SrMo2O4 (Imma)

This crystal was modelled from CaMo2O4 (Fd-3m) by replacing Ca by Sr.

VASP relaxed the cell in PBEsol, with PBE PAW potentials (O, Sr_sv, Mo_sv), a 520 eV cutoff, Gaussian smearing of 0.1 eV.

Computing times, on virtual CPUs of a shared AMD EPYC server
Method | k-points | One run
PBEsol (VASP) | 7×7×7 | not given
PBEsol+DMFT (w2dynamics) | 6×6×6 | 8.2 min on 8 CPUs
One run is the wall time to compute the 14-atom cell from scratch, at fixed geometry with those k-points, plus any analysis of its bands, orbitals and charges, which differs between methods. DMFT's k-points and times are for primitive cells, which can have fewer atoms, and one run covers its bands and all the iterations of its loop.

To within 0.02 Å, the relaxed crystal has the higher symmetry I41/amd. In a test of crystals so near a higher symmetry, about one in twenty had stopped over 1 meV per atom short of its minimum. PBEsol often misses the gap of magnetic compounds like this one. Bulk SrMo2O4 was computed with one antiparallel order, which can lower its symmetry. At its relaxed geometry under PBEsol, the parallel order ends about 100 meV per magnetic atom higher, and no other order was tried.

Orthorhombic, Imma (No. 74), with a = 6.961 Å, b = 6.962 Å, c = 7.159 Å
O 8h (0, 0.077, 0.714), 8i (0.173, 1/4, 0.036)
Sr 4e (0, 1/4, 0.375)
Mo 4a (0, 0, 0), 4d (1/4, 1/4, 3/4)

Sr has 8 O at 2.36 to 2.71 Å; Mo has 6 O at 2.11 to 2.13 Å.

Property | PBEsol
Formation energy (eV/atom) | −1.921
Volume per atom (Å³) | 12.39

It has no band gap in PBEsol. The machine-learned potential CHGNet 0.3.0 has no result, as it relaxes the parent to another structure. Dynamical mean-field theory (PBEsol+DMFT in w2dynamics; U = 3.7 eV and J = 0.53 eV on Mo d; a static U of 8 eV on O p) describes the paramagnet at 600 K. Such results depend on U and J, and some true Mott insulators stay metals. The paramagnet is a bad metal, in which d electrons of Mo scatter too strongly to form quasiparticles, so it has no mass enhancement. It has unscreened d moments of up to 1.7 μB.